Relaxed structures: BiBr3

Biaxial strain was applied to BiBr3 in the (001) plane. Positive strain is tensile. The atoms and the rest of the lattice relaxed, so that the only stress is the imposed one.

BiBr3 (C2/m), relaxed in LDA (SIESTA):
{"group": "C2/m", "cell": {"a": 6.886, "b": 11.942, "c": 6.46, "beta": 110.46}, "sites": [["Bi", "4g", 0, 0.1669, 0], ["Br", "4i", 0.2356, 0.5, 0.7234], ["Br", "8j", 0.2488, 0.1621, 0.7269]]}

BiBr3 (C2/m), -0.5% biaxial strain in the (001) plane, relaxed in r2SCAN+rVV10 (our DFT code):
{"group": "C2/m", "cell": {"a": 7.097, "b": 12.29, "c": 6.839, "beta": 110.05}, "sites": [["Bi", "4g", 0, 0.1664, 0], ["Br", "4i", 0.2446, 0, 0.262], ["Br", "8j", 0.2469, 0.169, 0.7436]]}

BiBr3 (C2/m), -0.5% biaxial strain in the (001) plane, relaxed in rVV10 (our DFT code):
{"group": "C2/m", "cell": {"a": 7.153, "b": 12.391, "c": 6.805, "beta": 110.32}, "sites": [["Bi", "4g", 0, 0.1664, 0], ["Br", "4i", 0.2485, 0.5, 0.7312], ["Br", "8j", 0.2478, 0.1664, 0.738]]}

BiBr3 (C2/m), +0.5% biaxial strain in the (001) plane, relaxed in r2SCAN+rVV10 (our DFT code):
{"group": "C2/m", "cell": {"a": 7.168, "b": 12.413, "c": 6.811, "beta": 110.31}, "sites": [["Bi", "4g", 0, 0.1663, 0], ["Br", "4i", 0.2409, 0, 0.2623], ["Br", "8j", 0.2457, 0.1705, 0.7442]]}

BiBr3 (C2/m), +0.5% biaxial strain in the (001) plane, relaxed in rVV10 (our DFT code):
{"group": "C2/m", "cell": {"a": 7.224, "b": 12.516, "c": 6.774, "beta": 110.67}, "sites": [["Bi", "4g", 0, 0.1663, 0], ["Br", "4i", 0.2481, 0, 0.2695], ["Br", "8j", 0.2466, 0.1677, 0.7386]]}

BiBr3 (C2/m), +1% biaxial strain in the (001) plane, relaxed in r2SCAN+rVV10 (our DFT code):
{"group": "C2/m", "cell": {"a": 7.203, "b": 12.475, "c": 6.798, "beta": 110.46}, "sites": [["Bi", "4g", 0, 0.1663, 0], ["Br", "4i", 0.239, 0, 0.2625], ["Br", "8j", 0.2451, 0.1712, 0.7445]]}

BiBr3 (C2/m), +1% biaxial strain in the (001) plane, relaxed in rVV10 (our DFT code):
{"group": "C2/m", "cell": {"a": 7.26, "b": 12.578, "c": 6.759, "beta": 110.83}, "sites": [["Bi", "4g", 0, 0.1663, 0], ["Br", "4i", 0.2464, 0, 0.2699], ["Br", "8j", 0.246, 0.1684, 0.739]]}

BiBr3 (C2/m), +1% biaxial strain in the (001) plane, relaxed in LDA (SIESTA):
{"group": "C2/m", "cell": {"a": 6.954, "b": 12.061, "c": 6.423, "beta": 110.84}, "sites": [["Bi", "4g", 0, 0.1668, 0], ["Br", "4i", 0.2387, 0.5, 0.7226], ["Br", "8j", 0.2479, 0.1633, 0.7277]]}

BiBr3 (C2/m), +1% biaxial strain in the (001) plane, other dimensions held, relaxed in r2SCAN+rVV10 (our DFT code):
{"group": "C2/m", "cell": {"a": 7.204, "b": 12.475, "c": 6.833, "beta": 110.36}, "sites": [["Bi", "4g", 0, 0.1663, 0], ["Br", "4i", 0.2381, 0, 0.2615], ["Br", "8j", 0.245, 0.1715, 0.7453]]}

BiBr3 (C2/m), +1% biaxial strain in the (001) plane, other dimensions held, relaxed in rVV10 (our DFT code):
{"group": "C2/m", "cell": {"a": 7.261, "b": 12.578, "c": 6.798, "beta": 110.68}, "sites": [["Bi", "4g", 0, 0.1663, 0], ["Br", "4i", 0.2452, 0, 0.2688], ["Br", "8j", 0.246, 0.1688, 0.7398]]}
